Relaxed structures: Ti2CoNiSi2

The amount of Hf in Ti2CoNiSi2 was varied, by putting it in place of one Ti atom (site 2 of 2) in cells of 24 and 12 atoms. In each cell the atoms and the lattice relaxed.

Ti2CoNiSi2 (Pmn21), relaxed in MS2 (GPAW):
{"group": "Pmn2_1", "cell": {"a": 3.649, "b": 6.117, "c": 6.911}, "sites": [["Co", "2a", 0, 0.8883, 0.4371], ["Ni", "2a", 0, 0.3923, 0.0621], ["Si", "2a", 0, 0.0204, 0.1179], ["Si", "2a", 0, 0.5174, 0.3815], ["Ti", "2a", 0, 0.2655, 0.6856], ["Ti", "2a", 0, 0.7732, 0.8158]]}

Hf substituting for Ti (site 2 of 2) in Ti2CoNiSi2 (Pmn21), 12.5% Hf, relaxed in PBE (VASP):
24
Lattice="3.6872 6.1877 0.0121 3.6872 -6.1877 -0.0121 3.6872 -0.0136 -7.0012" pbc="T T T"
Ni 7.352 -3.755 -6.573
Ni 7.396 2.433 -6.56
Si 3.664 0.093 -6.21
Si 7.397 0.093 -6.21
Ti 5.531 -1.666 -5.746
Ti 9.218 -1.653 -5.697
Ti 5.531 -4.792 -4.799
Hf 5.531 1.392 -4.785
Si 7.333 -2.949 -4.322
Si 7.416 3.239 -4.31
Co 3.702 -0.662 -3.938
Co 7.36 -0.662 -3.938
Ni 5.531 3.736 -3.076
Ni 5.531 -2.434 -3.038
Si 1.844 -0.145 -2.696
Si 5.531 -0.155 -2.605
Ti 3.655 1.637 -2.187
Ti 7.407 1.637 -2.187
Ti 3.665 -1.419 -1.294
Ti 3.709 4.768 -1.282
Si 5.531 2.963 -0.858
Si 5.531 -3.208 -0.809
Co 1.844 0.662 -0.46
Co 5.531 0.682 -0.437

Hf substituting for Ti (site 2 of 2) in Ti2CoNiSi2 (Pmn21), 25% Hf, relaxed in PBE (VASP):
12
Lattice="3.7032 0 0 0 6.2221 0.0219 0 0.0247 7.0294" pbc="T T T"
Ni 0 2.461 0.441
Si 0 0.085 0.764
Ti 1.852 4.566 1.292
Hf 1.852 1.42 2.226
Si 0 3.31 2.722
Co 0 5.589 3.101
Ni 1.852 3.795 3.974
Si 1.852 6.079 4.418
Ti 0 1.663 4.85
Ti 0 4.801 5.745
Si 1.852 3.009 6.2
Co 1.852 0.704 6.575

Hf substituting for Ti (site 2 of 2) in Ti2CoNiSi2 (Pmn21), 25% Hf, relaxed in MS2 (GPAW):
12
Lattice="3.6796 0 0 0 6.1835 0.0186 0 0.0211 6.9625" pbc="T T T"
Ni 0 2.424 0.43
Si 0 0.082 0.766
Ti 1.84 4.54 1.284
Hf 1.84 1.416 2.2
Si 0 3.272 2.693
Co 0 5.525 3.072
Ni 1.84 3.786 3.932
Si 1.84 6.046 4.365
Ti 0 1.65 4.801
Ti 0 4.77 5.689
Si 1.84 2.999 6.142
Co 1.84 0.718 6.513
